Relaxed structures: Sc4C3

In Sc4C3, one Sc atom in 16 was replaced by As, Rh or Gd. All runs used one cell of 28 atoms, in which the atoms and the lattice relaxed.

As substituting for Sc in Sc4C3 (I-43d), 1 in 16, relaxed in HSE06 (VASP):
{"group": "R3", "cell": {"a": 10.111, "c": 12.672}, "sites": [["As", "3a", 0, 0, 0.7743], ["C", "9b", 0.0363, 0.2274, 0.9718], ["C", "9b", 0.0427, 0.8298, 0.2096], ["C", "9b", 0.0488, 0.8494, 0.7042], ["C", "9b", 0.0506, 0.2107, 0.4585], ["Sc", "3a", 0, 0, 0.0274], ["Sc", "3a", 0, 0, 0.2931], ["Sc", "3a", 0, 0, 0.5475], ["Sc", "9b", 0.1317, 0.3677, 0.3197], ["Sc", "9b", 0.1334, 0.3704, 0.8186], ["Sc", "9b", 0.1372, 0.7691, 0.5663], ["Sc", "9b", 0.1384, 0.7667, 0.0705]]}

As substituting for Sc in Sc4C3 (I-43d), 1 in 16, relaxed in PBEsol (VASP):
{"group": "R3", "cell": {"a": 10.006, "c": 12.57}, "sites": [["As", "3a", 0, 0, 0.7751], ["C", "9b", 0.0388, 0.227, 0.9714], ["C", "9b", 0.0446, 0.8341, 0.2079], ["C", "9b", 0.0478, 0.8441, 0.7047], ["C", "9b", 0.0497, 0.2117, 0.4592], ["Sc", "3a", 0, 0, 0.0375], ["Sc", "3a", 0, 0, 0.2967], ["Sc", "3a", 0, 0, 0.5484], ["Sc", "9b", 0.1302, 0.3687, 0.3181], ["Sc", "9b", 0.1314, 0.3725, 0.8182], ["Sc", "9b", 0.1338, 0.7613, 0.0699], ["Sc", "9b", 0.1393, 0.7641, 0.5647]]}

As substituting for Sc in Sc4C3 (I-43d), 1 in 16, relaxed in r2SCAN (VASP):
{"group": "R3", "cell": {"a": 10.117, "c": 12.716}, "sites": [["As", "3a", 0, 0, 0.7733], ["C", "9b", 0.0375, 0.2274, 0.9718], ["C", "9b", 0.0436, 0.8314, 0.2089], ["C", "9b", 0.0486, 0.8475, 0.7042], ["C", "9b", 0.051, 0.2112, 0.4586], ["Sc", "3a", 0, 0, 0.031], ["Sc", "3a", 0, 0, 0.2938], ["Sc", "3a", 0, 0, 0.5474], ["Sc", "9b", 0.1312, 0.3679, 0.3195], ["Sc", "9b", 0.1329, 0.3709, 0.8186], ["Sc", "9b", 0.1371, 0.765, 0.0706], ["Sc", "9b", 0.1383, 0.7675, 0.5659]]}

Rh substituting for Sc in Sc4C3 (I-43d), 1 in 16, relaxed in HSE06 (VASP):
{"group": "R3", "cell": {"a": 10.102, "c": 12.345}, "sites": [["C", "9b", 0.0407, 0.8304, 0.2081], ["C", "9b", 0.0438, 0.2098, 0.4558], ["C", "9b", 0.0449, 0.2039, 0.9553], ["C", "9b", 0.048, 0.851, 0.7039], ["Rh", "3a", 0, 0, 0.8167], ["Sc", "3a", 0, 0, 0.0516], ["Sc", "3a", 0, 0, 0.3005], ["Sc", "3a", 0, 0, 0.5569], ["Sc", "9b", 0.1315, 0.3621, 0.8168], ["Sc", "9b", 0.1353, 0.7662, 0.5668], ["Sc", "9b", 0.1366, 0.7672, 0.0668], ["Sc", "9b", 0.1386, 0.3728, 0.3179]]}

Rh substituting for Sc in Sc4C3 (I-43d), 1 in 16, relaxed in PBEsol (VASP):
{"group": "R3", "cell": {"a": 10.016, "c": 12.244}, "sites": [["C", "9b", 0.0413, 0.831, 0.2077], ["C", "9b", 0.0443, 0.2096, 0.4556], ["C", "9b", 0.0448, 0.2043, 0.9556], ["C", "9b", 0.0479, 0.851, 0.7043], ["Rh", "3a", 0, 0, 0.8151], ["Sc", "3a", 0, 0, 0.0538], ["Sc", "3a", 0, 0, 0.3029], ["Sc", "3a", 0, 0, 0.5584], ["Sc", "9b", 0.1301, 0.3639, 0.8167], ["Sc", "9b", 0.1334, 0.7631, 0.5666], ["Sc", "9b", 0.1353, 0.7642, 0.0662], ["Sc", "9b", 0.1369, 0.3738, 0.3173]]}

Rh substituting for Sc in Sc4C3 (I-43d), 1 in 16, relaxed in r2SCAN (VASP):
{"group": "R3", "cell": {"a": 10.119, "c": 12.382}, "sites": [["C", "9b", 0.0407, 0.83, 0.208], ["C", "9b", 0.0436, 0.2061, 0.9568], ["C", "9b", 0.0446, 0.2098, 0.4557], ["C", "9b", 0.0479, 0.8506, 0.7038], ["Rh", "3a", 0, 0, 0.8135], ["Sc", "3a", 0, 0, 0.0507], ["Sc", "3a", 0, 0, 0.3003], ["Sc", "3a", 0, 0, 0.557], ["Sc", "9b", 0.131, 0.3625, 0.817], ["Sc", "9b", 0.1345, 0.7653, 0.5666], ["Sc", "9b", 0.1368, 0.7662, 0.067], ["Sc", "9b", 0.1378, 0.3729, 0.3179]]}
